Relaxed structures: Ru2TaVO8

Biaxial strain was applied to Ru2TaVO8 in the (010) plane. Positive strain is tensile. Indices refer to the conventional cell of the ordered crystal (Imm2). On the tetragonal axes of the simpler crystal in which V and Ta aren't told apart, (010) is of the type {100}. The atoms and the rest of the lattice relaxed, so that the only stress is the imposed one.

Ru2TaVO8 (Imm2), relaxed in r2SCAN:
{"group": "Imm2", "cell": {"a": 6.609, "b": 6.665, "c": 5.746}, "sites": [["O", "4c", 0.1949, 0, 0.009], ["O", "4c", 0.209, 0, 0.4896], ["O", "4d", 0, 0.2852, 0.2543], ["O", "4d", 0, 0.2949, 0.7409], ["Ru", "2a", 0, 0, 0.7402], ["Ru", "2b", 0, 0.5, 0.9998], ["Ta", "2b", 0, 0.5, 0.4929], ["V", "2a", 0, 0, 0.2797]]}

Ru2TaVO8 (Imm2), -1.2% biaxial strain in the (010) plane, relaxed in r2SCAN:
{"group": "Imm2", "cell": {"a": 6.528, "b": 6.706, "c": 5.678}, "sites": [["O", "4c", 0.1941, 0, 0.0101], ["O", "4c", 0.2098, 0, 0.4896], ["O", "4d", 0, 0.2845, 0.2546], ["O", "4d", 0, 0.2937, 0.7408], ["Ru", "2a", 0, 0, 0.739], ["Ru", "2b", 0, 0.5, 0.0003], ["Ta", "2b", 0, 0.5, 0.4931], ["V", "2a", 0, 0, 0.2773]]}

Ru2TaVO8 (Imm2), -1.2% biaxial strain in the (010) plane, relaxed in PBEsol:
{"group": "Imm2", "cell": {"a": 6.541, "b": 6.712, "c": 5.594}, "sites": [["O", "4c", 0.1947, 0, 0.008], ["O", "4c", 0.2119, 0, 0.492], ["O", "4d", 0, 0.2819, 0.2522], ["O", "4d", 0, 0.2926, 0.7418], ["Ru", "2a", 0, 0, 0.7383], ["Ru", "2b", 0, 0.5, 0.0033], ["Ta", "2b", 0, 0.5, 0.4918], ["V", "2a", 0, 0, 0.2785]]}

Ru2TaVO8 (Imm2), +1.2% biaxial strain in the (010) plane, relaxed in r2SCAN:
{"group": "Imm2", "cell": {"a": 6.621, "b": 6.687, "c": 5.816}, "sites": [["O", "4c", 0.2038, 0.5, 0.7588], ["O", "4c", 0.2143, 0.5, 0.2463], ["O", "4d", 0, 0.1961, 0.9925], ["O", "4d", 0, 0.2079, 0.5105], ["Ru", "2a", 0, 0, 0.258], ["Ru", "2b", 0, 0.5, 0.5009], ["Ta", "2b", 0, 0.5, 0.008], ["V", "2a", 0, 0, 0.717]]}

Ru2TaVO8 (Imm2), +1.2% biaxial strain in the (010) plane, relaxed in PBEsol:
{"group": "Imm2", "cell": {"a": 6.623, "b": 6.7, "c": 5.73}, "sites": [["O", "4c", 0.2034, 0.5, 0.7576], ["O", "4c", 0.2187, 0.5, 0.2495], ["O", "4d", 0, 0.1967, 0.9964], ["O", "4d", 0, 0.2106, 0.5061], ["Ru", "2a", 0, 0, 0.2594], ["Ru", "2b", 0, 0.5, 0.4957], ["Ta", "2b", 0, 0.5, 0.011], ["V", "2a", 0, 0, 0.7148]]}

Ru2TaVO8 (Imm2), +2.4% biaxial strain in the (010) plane, relaxed in r2SCAN:
{"group": "Imm2", "cell": {"a": 6.571, "b": 6.766, "c": 5.885}, "sites": [["O", "4c", 0.2016, 0.5, 0.7583], ["O", "4c", 0.2153, 0.5, 0.2475], ["O", "4d", 0, 0.1983, 0.9962], ["O", "4d", 0, 0.207, 0.5092], ["Ru", "2a", 0, 0, 0.2562], ["Ru", "2b", 0, 0.5, 0.5005], ["Ta", "2b", 0, 0.5, 0.0099], ["V", "2a", 0, 0, 0.7111]]}

Ru2TaVO8 (Imm2), +2.4% biaxial strain in the (010) plane, relaxed in PBEsol:
{"group": "Imm2", "cell": {"a": 6.572, "b": 6.779, "c": 5.798}, "sites": [["O", "4c", 0.2009, 0.5, 0.757], ["O", "4c", 0.2199, 0.5, 0.2512], ["O", "4d", 0, 0.1991, 0.0008], ["O", "4d", 0, 0.2098, 0.5041], ["Ru", "2a", 0, 0, 0.2577], ["Ru", "2b", 0, 0.5, 0.495], ["Ta", "2b", 0, 0.5, 0.0129], ["V", "2a", 0, 0, 0.7083]]}

Ru2TaVO8 (Imm2), +2.4% biaxial strain in the (010) plane, other dimensions held, relaxed in r2SCAN:
{"group": "Imm2", "cell": {"a": 6.665, "b": 6.766, "c": 5.885}, "sites": [["O", "4c", 0.2042, 0.5, 0.7595], ["O", "4c", 0.2113, 0.5, 0.2445], ["O", "4d", 0, 0.1958, 0.9919], ["O", "4d", 0, 0.2064, 0.5126], ["Ru", "2a", 0, 0, 0.2566], ["Ru", "2b", 0, 0.5, 0.5038], ["Ta", "2b", 0, 0.5, 0.0066], ["V", "2a", 0, 0, 0.7162]]}

Ru2TaVO8 (Imm2), +2.4% biaxial strain in the (010) plane, other dimensions held, relaxed in PBEsol:
{"group": "Imm2", "cell": {"a": 6.67, "b": 6.779, "c": 5.798}, "sites": [["O", "4c", 0.2026, 0.5, 0.7581], ["O", "4c", 0.2175, 0.5, 0.248], ["O", "4d", 0, 0.197, 0.9981], ["O", "4d", 0, 0.2097, 0.5064], ["Ru", "2a", 0, 0, 0.2589], ["Ru", "2b", 0, 0.5, 0.4964], ["Ta", "2b", 0, 0.5, 0.0106], ["V", "2a", 0, 0, 0.7128]]}
